Crystal record: ZrTiV2O8 (Imm2)

This crystal was modelled from HfTiV2O8 (Imm2; itself made from TiO2 by substitution) by replacing Hf by Zr.

How was it computed?
LDA: plane-wave DFT, gave the structure
MACE-MPA-0: machine-learned potential, relaxed for itself

Computing times, on virtual CPUs of a shared Intel Xeon (Granite Rapids) server
Method | k-points | One run
LDA | 8×8×8 | 92 s on 6 CPUs
HSE06 | 4×4×4 | 2.3 min on 6 CPUs
MACE-MPA-0 | n/a | under 1 s on 1 CPU
One run is the wall time to compute the 12-atom cell from scratch, at fixed geometry with those k-points, plus any analysis of its bands, orbitals and charges, which differs between methods.

The density of states is a broadened average over interpolated bands, and can be 20% or more from the value at the Fermi level itself. LDA often misses the gap of magnetic compounds like this one. The spins were started parallel, and another order may lie lower.

Where are the atoms?
The crystal is orthorhombic (Imm2). Its primitive cell in extended XYZ format, in Å:
12
Lattice="-3.2111 3.2535 -2.958 3.2111 -3.2535 -2.958 -3.2111 -3.2535 2.958" pbc="T T T"
O -3.211 -1.286 -1.545
O -1.894 -3.254 -0.146
O -1.317 0 -3.104
O -3.211 1.286 -1.545
O 0 -4.478 -1.465
O -1.918 -3.254 -2.856
O 1.918 -3.254 -2.856
O 0 -2.029 -1.465
Ti 0 -3.254 -2.882
V -3.211 0 -2.883
V 0 0 -4.41
Zr 0 0 -1.463

What is known of its stability?
At 0 K, MACE-MPA-0 finds it unstable, with imaginary vibration at the zone centre (down to 131i cm⁻¹).

What does the calculation predict?
Formation energy (eV/atom): LDA gives −3.077
Spin moment per atom (μB): LDA gives 0.17
Volume per atom (Å³): LDA gives 10.30, MACE-MPA-0 gives 11.22
Density of states within 0.4 eV of E_F (states/eV per atom): LDA gives 0.37

It has no band gap in LDA, and the states at the Fermi level are mainly V d.